Relaxed structures: GeSb2Se4

One point defect at a time was put into GeSb2Se4: Ge vacancy; Se vacancy (site 1 of 4); Se vacancy (site 2 of 4). The perfect cell has 28 atoms. Its lattice was held, and the atoms relaxed.

A neutral Ge vacancy in GeSb2Se4 (R3m), 28-atom cell, relaxed in rVV10:
{"group": "R3m", "cell": {"a": 8.177, "c": 39.496}, "sites": [["Ge", "9b", 0.1765, 0.3531, 0.8965], ["Sb", "3a", 0, 0, 0.4314], ["Sb", "3a", 0, 0, 0.9995], ["Sb", "9b", 0.1682, 0.3365, 0.7627], ["Sb", "9b", 0.1686, 0.3371, 0.3305], ["Se", "3a", 0, 0, 0.1363], ["Se", "3a", 0, 0, 0.2896], ["Se", "3a", 0, 0, 0.7119], ["Se", "3a", 0, 0, 0.8682], ["Se", "9b", 0.0006, 0.5003, 0.2906], ["Se", "9b", 0.0007, 0.5003, 0.8684], ["Se", "9b", 0.0008, 0.5004, 0.1369], ["Se", "9b", 0.001, 0.5005, 0.7132]]}

A neutral Se vacancy (site 1 of 4) in GeSb2Se4 (R3m), 28-atom cell, relaxed in rVV10:
{"group": "R3m", "cell": {"a": 8.177, "c": 39.496}, "sites": [["Ge", "3a", 0, 0, 0.0688], ["Ge", "9b", 0.1796, 0.3592, 0.4024], ["Sb", "3a", 0, 0, 0.499], ["Sb", "3a", 0, 0, 0.9305], ["Sb", "9b", 0.0002, 0.5001, 0.9295], ["Sb", "9b", 0.1672, 0.3345, 0.8313], ["Se", "3a", 0, 0, 0.2088], ["Se", "3a", 0, 0, 0.6345], ["Se", "3a", 0, 0, 0.7802], ["Se", "9b", 0.0017, 0.5009, 0.2121], ["Se", "9b", 0.0029, 0.5014, 0.7908], ["Se", "9b", 0.0036, 0.5018, 0.3684], ["Se", "9b", 0.1667, 0.3334, 0.969]]}

A neutral Se vacancy (site 2 of 4) in GeSb2Se4 (R3m), 28-atom cell, relaxed in rVV10:
{"group": "R3m", "cell": {"a": 8.177, "c": 39.496}, "sites": [["Ge", "3a", 0, 0, 0.0659], ["Ge", "9b", 0.1673, 0.3345, 0.3995], ["Sb", "3a", 0, 0, 0.4993], ["Sb", "3a", 0, 0, 0.9309], ["Sb", "9b", 0.1676, 0.3353, 0.8314], ["Sb", "9b", 0.1742, 0.3485, 0.2625], ["Se", "3a", 0, 0, 0.2158], ["Se", "3a", 0, 0, 0.3673], ["Se", "3a", 0, 0, 0.7914], ["Se", "9b", 0.0009, 0.5004, 0.7911], ["Se", "9b", 0.0009, 0.5004, 0.2123], ["Se", "9b", 0.002, 0.501, 0.3668], ["Se", "9b", 0.1685, 0.3369, 0.9677]]}
